Relaxed structures: Ti3SSe5

In a sheet of Ti3SSe5, a fraction x of the Ti atoms was replaced by W. Every composition used one cell of 9 atoms with 3 of these sites, and the atoms and the in-plane lattice relaxed.

A sheet of Ti2WSSe5, relaxed in PBE:
9
Lattice="9.0527 0.0132 0 -0.6427 3.3369 0 0 0 16.3708" pbc="T T F"
Se 6.414 2.966 6.527
Se 0.725 1.87 6.557
S 3.884 0.748 6.715
Ti 7.742 1.491 8.136
W 2.024 0.39 8.202
Ti 4.417 2.581 8.192
Se 0.682 1.862 9.809
Se 6.458 2.974 9.789
Se 3.883 0.748 9.918

A sheet of TiW2SSe5, relaxed in PBE:
9
Lattice="8.8758 0.0071 0 -0.6323 3.2829 0 0 0 16.3947" pbc="T T F"
Se 0.711 1.839 6.468
Se 6.349 2.925 6.57
S 3.751 0.722 6.727
W 1.841 0.355 8.216
W 7.764 1.495 8.167
Ti 4.31 2.532 8.19
Se 6.365 2.928 9.777
Se 3.761 0.724 9.914
Se 0.658 1.829 9.925
